Relaxed structures: NiSi2

A uniaxial stress strained NiSi2 along [110]. Positive strain is tensile. The atoms and the rest of the lattice relaxed, so that the only stress is the imposed one.

NiSi2 (Fm-3m), relaxed in optB88-vdW (VASP):
{"group": "Fm-3m", "cell": {"a": 5.463}, "sites": [["Ni", "4a", 0, 0, 0], ["Si", "8c", 0.25, 0.25, 0.25]]}

NiSi2 (Fm-3m), relaxed in vdW-DF2 (SIESTA):
{"group": "Fm-3m", "cell": {"a": 5.612}, "sites": [["Ni", "4a", 0, 0, 0], ["Si", "8c", 0.25, 0.25, 0.25]]}

NiSi2 (Fm-3m), +1% uniaxial strain along [110], relaxed in r2SCAN (our DFT code):
{"group": "Immm", "cell": {"a": 3.817, "b": 3.846, "c": 5.333}, "sites": [["Ni", "2a", 0, 0, 0], ["Si", "4j", 0, 0.5, 0.2491]]}

NiSi2 (Fm-3m), +1% uniaxial strain along [110], relaxed in r2SCAN+rVV10 (our DFT code):
{"group": "Immm", "cell": {"a": 3.81, "b": 3.84, "c": 5.324}, "sites": [["Ni", "2a", 0, 0, 0], ["Si", "4j", 0, 0.5, 0.2491]]}

NiSi2 (Fm-3m), +1% uniaxial strain along [110], relaxed in HSE06 (our DFT code):
{"group": "Immm", "cell": {"a": 3.81, "b": 3.845, "c": 5.333}, "sites": [["Ni", "2a", 0, 0, 0], ["Si", "4j", 0, 0.5, 0.2485]]}

NiSi2 (Fm-3m), +2% uniaxial strain along [110], relaxed in r2SCAN (our DFT code):
{"group": "Immm", "cell": {"a": 3.817, "b": 3.885, "c": 5.3}, "sites": [["Ni", "2a", 0, 0, 0], ["Si", "4j", 0, 0.5, 0.248]]}

NiSi2 (Fm-3m), +2% uniaxial strain along [110], relaxed in PBEsol (our DFT code):
{"group": "Immm", "cell": {"a": 3.813, "b": 3.888, "c": 5.311}, "sites": [["Ni", "2a", 0, 0, 0], ["Si", "4j", 0, 0.5, 0.2477]]}

NiSi2 (Fm-3m), +2% uniaxial strain along [110], relaxed in BEEF-vdW (VASP):
{"group": "Immm", "cell": {"a": 3.854, "b": 3.927, "c": 5.365}, "sites": [["Ni", "2a", 0, 0, 0], ["Si", "4j", 0, 0.5, 0.2477]]}

NiSi2 (Fm-3m), +2% uniaxial strain along [110], relaxed in optB88-vdW (VASP):
{"group": "Immm", "cell": {"a": 3.86, "b": 3.94, "c": 5.396}, "sites": [["Ni", "2a", 0, 0, 0], ["Si", "4j", 0, 0.5, 0.2474]]}

NiSi2 (Fm-3m), +2% uniaxial strain along [110], relaxed in r2SCAN+rVV10 (our DFT code):
{"group": "Immm", "cell": {"a": 3.81, "b": 3.878, "c": 5.29}, "sites": [["Ni", "2a", 0, 0, 0], ["Si", "4j", 0, 0.5, 0.248]]}

NiSi2 (Fm-3m), +2% uniaxial strain along [110], relaxed in HSE06 (our DFT code):
{"group": "Immm", "cell": {"a": 3.813, "b": 3.883, "c": 5.288}, "sites": [["Ni", "2a", 0, 0, 0], ["Si", "4j", 0, 0.5, 0.2476]]}

NiSi2 (Fm-3m), +2% uniaxial strain along [110], relaxed in vdW-DF2 (SIESTA):
{"group": "Immm", "cell": {"a": 3.966, "b": 4.048, "c": 5.543}, "sites": [["Ni", "2a", 0, 0, 0], ["Si", "4j", 0, 0.5, 0.2473]]}

NiSi2 (Fm-3m), +3% uniaxial strain along [110], relaxed in r2SCAN (our DFT code):
{"group": "Immm", "cell": {"a": 3.816, "b": 3.923, "c": 5.266}, "sites": [["Ni", "2a", 0, 0, 0], ["Si", "4j", 0, 0.5, 0.247]]}

NiSi2 (Fm-3m), +3% uniaxial strain along [110], relaxed in PBEsol (our DFT code):
{"group": "Immm", "cell": {"a": 3.812, "b": 3.926, "c": 5.275}, "sites": [["Ni", "2a", 0, 0, 0], ["Si", "4j", 0, 0.5, 0.2466]]}

NiSi2 (Fm-3m), +3% uniaxial strain along [110], relaxed in BEEF-vdW (VASP):
{"group": "Immm", "cell": {"a": 3.854, "b": 3.966, "c": 5.329}, "sites": [["Ni", "2a", 0, 0, 0], ["Si", "4j", 0, 0.5, 0.2464]]}

NiSi2 (Fm-3m), +3% uniaxial strain along [110], relaxed in optB88-vdW (VASP):
{"group": "Immm", "cell": {"a": 3.856, "b": 3.979, "c": 5.364}, "sites": [["Ni", "2a", 0, 0, 0], ["Si", "4j", 0, 0.5, 0.2461]]}

NiSi2 (Fm-3m), +3% uniaxial strain along [110], relaxed in r2SCAN+rVV10 (our DFT code):
{"group": "Immm", "cell": {"a": 3.81, "b": 3.916, "c": 5.255}, "sites": [["Ni", "2a", 0, 0, 0], ["Si", "4j", 0, 0.5, 0.247]]}

NiSi2 (Fm-3m), +3% uniaxial strain along [110], relaxed in HSE06 (our DFT code):
{"group": "Immm", "cell": {"a": 3.817, "b": 3.921, "c": 5.24}, "sites": [["Ni", "2a", 0, 0, 0], ["Si", "4j", 0, 0.5, 0.2467]]}

NiSi2 (Fm-3m), +3% uniaxial strain along [110], relaxed in vdW-DF2 (SIESTA):
{"group": "Immm", "cell": {"a": 3.962, "b": 4.088, "c": 5.512}, "sites": [["Ni", "2a", 0, 0, 0], ["Si", "4j", 0, 0.5, 0.246]]}

NiSi2 (Fm-3m), +3% uniaxial strain along [110], other dimensions held, relaxed in r2SCAN (our DFT code):
{"group": "Immm", "cell": {"a": 3.808, "b": 3.923, "c": 5.386}, "sites": [["Ni", "2a", 0, 0, 0], ["Si", "4j", 0, 0.5, 0.2466]]}

NiSi2 (Fm-3m), +3% uniaxial strain along [110], other dimensions held, relaxed in PBEsol (our DFT code):
{"group": "Immm", "cell": {"a": 3.811, "b": 3.926, "c": 5.39}, "sites": [["Ni", "2a", 0, 0, 0], ["Si", "4j", 0, 0.5, 0.2467]]}

NiSi2 (Fm-3m), +3% uniaxial strain along [110], other dimensions held, relaxed in BEEF-vdW (VASP):
{"group": "Immm", "cell": {"a": 3.85, "b": 3.966, "c": 5.445}, "sites": [["Ni", "2a", 0, 0, 0], ["Si", "4j", 0, 0.5, 0.2462]]}

NiSi2 (Fm-3m), +3% uniaxial strain along [110], other dimensions held, relaxed in optB88-vdW (VASP):
{"group": "Immm", "cell": {"a": 3.863, "b": 3.979, "c": 5.463}, "sites": [["Ni", "2a", 0, 0, 0], ["Si", "4j", 0, 0.5, 0.2462]]}

NiSi2 (Fm-3m), +3% uniaxial strain along [110], other dimensions held, relaxed in r2SCAN+rVV10 (our DFT code):
{"group": "Immm", "cell": {"a": 3.802, "b": 3.916, "c": 5.376}, "sites": [["Ni", "2a", 0, 0, 0], ["Si", "4j", 0, 0.5, 0.2466]]}

NiSi2 (Fm-3m), +3% uniaxial strain along [110], other dimensions held, relaxed in HSE06 (our DFT code):
{"group": "Immm", "cell": {"a": 3.807, "b": 3.921, "c": 5.383}, "sites": [["Ni", "2a", 0, 0, 0], ["Si", "4j", 0, 0.5, 0.2463]]}

NiSi2 (Fm-3m), +3% uniaxial strain along [110], other dimensions held, relaxed in vdW-DF2 (SIESTA):
{"group": "Immm", "cell": {"a": 3.969, "b": 4.088, "c": 5.613}, "sites": [["Ni", "2a", 0, 0, 0], ["Si", "4j", 0, 0.5, 0.2464]]}
